Magnetic moments of Cs2Mn3ZrF12 (R-3m)

The starting structure is that of Cs2Cu3ZrF12 (R-3m), with Cu replaced by Mn.

VASP relaxed the atoms and the lattice in PBE+U, with PBE PAW potentials (F, Mn_pv, Zr_sv, Cs_sv), a 520 eV cutoff, Gaussian smearing of 0.05 eV, U = 3.9 eV on Mn d and 4×4×4 k-points along the computed cell's own vectors. r2SCAN was run once at that geometry, with no U, from the same starting spins. The spins are collinear and spin–orbit coupling is left out, so no moment has an orbital part. An atom's moment is the part within a sphere round it, so the atoms' moments needn't add up to the cell's. In a test, such moments on V to Ni lay typically 0.2 to 0.4 μB from measured ordered moments. In a test, a search of spin orders like the one below ended with antiparallel spins for three in four known antiferromagnets, and with parallel ones for seven in eight ferromagnets.

Computing times, on virtual CPUs of a shared server
Method | k-points | Work | Runs | Total CPU time
PBE+U (VASP) | 4×4×4 | 1 cell of 18 atoms, relaxed | 5 | 3.8 h
r2SCAN (VASP) | 4×4×4 | 1 cell of 18 atoms, fixed geometry | 1 | 2.1 h
A total includes any relaxation, mostly from another method's geometry, and further runs for band edges, spin states, other properties or references, whose cells and meshes can differ.

The PBE+U formation energy is against the pure elements, each relaxed by the same method but with no U on Mn. It includes the fitted corrections of Wang et al. (2021) that the Materials Project uses: −0.462 eV for each F and −1.668 eV for each Mn. In a test on known compounds, such values lay typically 0.05 eV per atom from measured enthalpies, and over 0.18 in one case of ten. It doesn't show whether the crystal is stable against other compounds.

The crystal is trigonal (R-3m). Its 18-atom cell in JSON:
{"lattice_angstrom": [[3.8777, 2.2388, 6.6855], [-3.8777, 2.2388, 6.6855], [0.0, -4.4775, 6.6855]], "species": ["F", "F", "F", "F", "F", "F", "F", "F", "F", "F", "F", "F", "Mn", "Mn", "Mn", "Zr", "Cs", "Cs"], "fractional": [[0.4328, 0.4328, 0.806], [0.806, 0.4328, 0.4328], [0.4328, 0.806, 0.4328], [0.5672, 0.194, 0.5672], [0.5672, 0.5672, 0.194], [0.194, 0.5672, 0.5672], [0.5775, 0.1793, 0.1793], [0.1793, 0.1793, 0.5775], [0.1793, 0.5775, 0.1793], [0.8207, 0.4225, 0.8207], [0.4225, 0.8207, 0.8207], [0.8207, 0.8207, 0.4225], [0.0, 0.5, 0.5], [0.5, 0.0, 0.5], [0.5, 0.5, 0.0], [0.5, 0.5, 0.5], [0.9003, 0.9003, 0.9003], [0.0997, 0.0997, 0.0997]]}

Spin moments in μB, in the same order of atoms:
PBE+U: −0.01 0.01 0.01 0.01 −0.01 0.01 0.00 0.04 0.00 0.00 0.00 0.04 4.67 4.67 −4.66 0.01 0.00 0.00
r2SCAN: −0.02 0.02 0.02 0.02 −0.02 0.02 0.00 0.06 0.00 0.00 0.00 0.06 4.62 4.62 −4.60 0.01 0.00 0.00

Net spin moment of the 18-atom cell: PBE+U gives 5.00 μB, r2SCAN gives 5.00 μB
Formation energy: PBE+U gives −3.329 eV/atom
Volume: PBE+U gives 19.35 Å³ per atom

In PBE+U the state given has antiparallel spins that don't cancel, and a gap at the computed k-points. Its spins started with sizes of 5 μB on Mn. The crystal was first relaxed from a start with parallel spins, and one other pattern of signs was then tried at that geometry. That lay 8 meV per atom of Mn below the first state, so it was relaxed in its turn and is the one given. The first had parallel spins, with a net moment of 15.00 μB for this cell. So small a difference leaves the true order open. The relaxation kept the symmetry of the atoms and their starting spins. Any distortions of under 0.02 Å were then averaged out.